Relaxed structures: Si3GeC4

In Si3GeC4, one Ge atom in 4 was replaced by Li, In or Sb. All runs used one cell of 32 atoms, in which the atoms and the lattice relaxed.

Li substituting for Ge in Si3GeC4 (P-43m), 1 in 4, spin-polarized, relaxed in PBE (VASP):
{"group": "I-43m", "cell": {"a": 8.882}, "sites": [["C", "8c", 0.1367, 0.1367, 0.1367], ["C", "24g", 0.1281, 0.3718, 0.3718], ["Ge", "6b", 0, 0, 0.5], ["Li", "2a", 0, 0, 0], ["Si", "24g", 0.001, 0.2492, 0.7508]]}

In substituting for Ge in Si3GeC4 (P-43m), 1 in 4, relaxed in PBE (VASP):
{"group": "I-43m", "cell": {"a": 8.932}, "sites": [["C", "8c", 0.1391, 0.1391, 0.1391], ["C", "24g", 0.1268, 0.1268, 0.6287], ["Ge", "6b", 0, 0, 0.5], ["In", "2a", 0, 0, 0], ["Si", "24g", 0.0014, 0.2514, 0.2514]]}

Sb substituting for Ge in Si3GeC4 (P-43m), 1 in 4, relaxed in PBE (VASP):
{"group": "I-43m", "cell": {"a": 8.923}, "sites": [["C", "8c", 0.1358, 0.1358, 0.1358], ["C", "24g", 0.1275, 0.1275, 0.6287], ["Ge", "6b", 0, 0, 0.5], ["Sb", "2a", 0, 0, 0], ["Si", "24g", 0.0006, 0.2528, 0.7472]]}
